Relaxed structures: FeTe2

One point defect at a time was put into FeTe2: Fe vacancy; Li interstitial; O interstitial. The perfect cell has 24 atoms. Its lattice was held, and the atoms relaxed.

A neutral Fe vacancy in FeTe2 (Pnnm), 24-atom cell, relaxed in r2SCAN:
{"group": "C2/m", "cell": {"a": 10.491, "b": 15.52, "c": 8.157, "beta": 130.03}, "sites": [["Fe", "2b", 0, 0.5, 0], ["Fe", "4g", 0, 0.2473, 0], ["Fe", "4h", 0, 0.1278, 0.5], ["Fe", "4h", 0, 0.3758, 0.5], ["Te", "4i", 0.2062, 0.5, 0.6381], ["Te", "4i", 0.2073, 0, 0.6352], ["Te", "8j", 0.0696, 0.3741, 0.8637], ["Te", "8j", 0.0726, 0.1275, 0.8584], ["Te", "8j", 0.2077, 0.2513, 0.6376]]}

A neutral Fe vacancy in FeTe2 (Pnnm), 24-atom cell, relaxed in PBEsol:
{"group": "C2/m", "cell": {"a": 10.347, "b": 15.339, "c": 8.044, "beta": 130.02}, "sites": [["Fe", "2b", 0, 0.5, 0], ["Fe", "4g", 0, 0.2471, 0], ["Fe", "4h", 0, 0.1273, 0.5], ["Fe", "4h", 0, 0.3757, 0.5], ["Te", "4i", 0.2063, 0, 0.6375], ["Te", "4i", 0.2077, 0.5, 0.6451], ["Te", "8j", 0.0664, 0.374, 0.8611], ["Te", "8j", 0.0683, 0.126, 0.8563], ["Te", "8j", 0.207, 0.2512, 0.6403]]}

A neutral Li interstitial in FeTe2 (Pnnm), 24-atom cell, relaxed in r2SCAN:
{"group": "C2/m", "cell": {"a": 10.491, "b": 15.52, "c": 8.157, "beta": 130.03}, "sites": [["Fe", "4f", 0.25, 0.25, 0.5], ["Fe", "4i", 0.2486, 0, 0.4992], ["Fe", "8j", 0.2499, 0.1258, 0.0027], ["Li", "2c", 0, 0, 0.5], ["Te", "4i", 0.1809, 0.5, 0.1339], ["Te", "4i", 0.181, 0, 0.1381], ["Te", "8j", 0.0439, 0.1298, 0.3529], ["Te", "8j", 0.044, 0.3754, 0.3631], ["Te", "8j", 0.1817, 0.2513, 0.1375]]}

A neutral Li interstitial in FeTe2 (Pnnm), 24-atom cell, relaxed in PBEsol:
{"group": "C2/m", "cell": {"a": 10.347, "b": 15.339, "c": 8.044, "beta": 130.02}, "sites": [["Fe", "4f", 0.25, 0.25, 0.5], ["Fe", "4i", 0.2483, 0, 0.4998], ["Fe", "8j", 0.2496, 0.3746, 0.9978], ["Li", "2c", 0, 0, 0.5], ["Te", "4i", 0.1814, 0.5, 0.1343], ["Te", "4i", 0.1841, 0, 0.1404], ["Te", "8j", 0.0447, 0.1298, 0.3516], ["Te", "8j", 0.045, 0.3754, 0.3612], ["Te", "8j", 0.1845, 0.2511, 0.1395]]}

A neutral O interstitial in FeTe2 (Pnnm), 24-atom cell, relaxed in r2SCAN:
25
Lattice="-5.2457 6.2459 0 -5.2457 -6.2459 0 5.2457 0 7.7602" pbc="T T T"
Fe -0.079 0.083 0.004
Te -6.993 1.073 1.429
Fe -2.749 -2.968 1.779
Te -3.909 -0.717 1.948
Te -1.504 0.945 1.916
Fe -2.644 3.233 1.898
Te -3.889 5.455 1.88
O -6.633 0.829 3.257
Te -4.078 -3.905 3.811
Te -1.217 -2.229 3.798
Fe -0.024 0.078 3.828
Te -4.077 2.351 3.857
Te -1.169 4.045 3.873
Fe -5.174 0.03 4.054
Te -1.467 0.944 5.742
Fe -2.658 3.212 5.75
Fe -2.642 -3.06 5.785
Te 1.425 -0.761 5.764
Te -1.469 -5.308 5.898
Te -3.777 -0.801 5.853
Te 1.05 -3.844 7.646
Te -1.232 -2.16 7.708
Fe -0.061 0.119 7.707
Te 1.139 2.37 7.72
Te -1.248 4.108 7.679

A neutral O interstitial in FeTe2 (Pnnm), 24-atom cell, relaxed in PBEsol:
25
Lattice="-5.1733 6.1604 0 -5.1733 -6.1604 0 5.1733 0 7.6695" pbc="T T T"
Fe -0.069 0.081 0
Te -6.887 1.075 1.394
Fe -2.721 -2.915 1.761
Te -3.876 -0.718 1.927
Te -1.459 0.944 1.894
Fe -2.599 3.191 1.877
Te -3.847 5.363 1.867
O -6.557 0.854 3.259
Te -1.228 -2.189 3.746
Te -3.996 -3.869 3.765
Fe -0.025 0.07 3.783
Te -4 2.298 3.804
Te -1.164 3.997 3.827
Fe -5.107 0.027 4.005
Fe -2.605 -3.022 5.716
Te 1.381 -0.771 5.692
Te -1.428 0.944 5.672
Fe -2.621 3.164 5.681
Te -1.437 -5.222 5.826
Te -3.742 -0.807 5.788
Te 1.05 -3.807 7.547
Te -1.229 -2.116 7.617
Fe -0.05 0.116 7.62
Te 1.149 2.325 7.631
Te -1.25 4.068 7.59
